Relaxed structures: Nb5Te4

Shear strain was applied to Nb5Te4 between [001] and [100]. The strain is the decrease of the right angle between them, in hundredths of a radian. Only the atoms relaxed in the strained cells.

Nb5Te4 (I4/m), relaxed in PBEsol (GPAW):
{"group": "I4/m", "cell": {"a": 10.255, "c": 3.619}, "sites": [["Nb", "2a", 0, 0, 0], ["Nb", "8h", 0.1219, 0.8104, 0.5], ["Te", "8h", 0.0585, 0.2863, 0]]}

Nb5Te4 (I4/m), +1.12% shear strain between [001] and [100], relaxed in r2SCAN (VASP):
{"group": "P-1", "cell": {"a": 3.705, "b": 7.549, "c": 7.549, "alpha": 86.76, "beta": 76.25, "gamma": 76.25}, "sites": [["Nb", "1a", 0, 0, 0], ["Nb", "2i", 0.3157, 0.0693, 0.3052], ["Nb", "2i", 0.3839, 0.3052, 0.9307], ["Te", "2i", 0.0612, 0.2221, 0.6534], ["Te", "2i", 0.2794, 0.6535, 0.7779]]}

Nb5Te4 (I4/m), +1.12% shear strain between [001] and [100], relaxed in PBEsol (GPAW):
{"group": "P-1", "cell": {"a": 3.619, "b": 7.46, "c": 7.46, "alpha": 86.84, "beta": 76.42, "gamma": 76.42}, "sites": [["Nb", "1a", 0, 0, 0], ["Nb", "2i", 0.3133, 0.3115, 0.0676], ["Nb", "2i", 0.3798, 0.9324, 0.3115], ["Te", "2i", 0.0572, 0.6552, 0.2279], ["Te", "2i", 0.2813, 0.7721, 0.6552]]}

Nb5Te4 (I4/m), +2.25% shear strain between [001] and [100], relaxed in r2SCAN (VASP):
{"group": "P-1", "cell": {"a": 3.705, "b": 7.535, "c": 7.535, "alpha": 86.97, "beta": 76.68, "gamma": 76.68}, "sites": [["Nb", "1a", 0, 0, 0], ["Nb", "2i", 0.3186, 0.0693, 0.3052], ["Nb", "2i", 0.3858, 0.3052, 0.9307], ["Te", "2i", 0.0602, 0.2221, 0.6534], ["Te", "2i", 0.2745, 0.6534, 0.7779]]}

Nb5Te4 (I4/m), +2.25% shear strain between [001] and [100], relaxed in PBEsol (GPAW):
{"group": "P-1", "cell": {"a": 3.619, "b": 7.446, "c": 7.446, "alpha": 87.04, "beta": 76.85, "gamma": 76.85}, "sites": [["Nb", "1a", 0, 0, 0], ["Nb", "2i", 0.3161, 0.3115, 0.0676], ["Nb", "2i", 0.3815, 0.9325, 0.3115], ["Te", "2i", 0.0559, 0.6552, 0.2279], ["Te", "2i", 0.2762, 0.7721, 0.6552]]}

Nb5Te4 (I4/m), +3.38% shear strain between [001] and [100], relaxed in r2SCAN (VASP):
{"group": "P-1", "cell": {"a": 3.706, "b": 7.521, "c": 7.521, "alpha": 87.17, "beta": 77.11, "gamma": 77.11}, "sites": [["Nb", "1a", 0, 0, 0], ["Nb", "2i", 0.3216, 0.0693, 0.3052], ["Nb", "2i", 0.3877, 0.3052, 0.9308], ["Te", "2i", 0.0592, 0.2221, 0.6534], ["Te", "2i", 0.2696, 0.6534, 0.7779]]}

Nb5Te4 (I4/m), +3.38% shear strain between [001] and [100], relaxed in PBEsol (GPAW):
{"group": "P-1", "cell": {"a": 3.62, "b": 7.432, "c": 7.432, "alpha": 87.24, "beta": 77.28, "gamma": 77.28}, "sites": [["Nb", "1a", 0, 0, 0], ["Nb", "2i", 0.319, 0.0676, 0.3116], ["Nb", "2i", 0.3833, 0.3116, 0.9325], ["Te", "2i", 0.0546, 0.2279, 0.6552], ["Te", "2i", 0.2712, 0.6552, 0.7721]]}
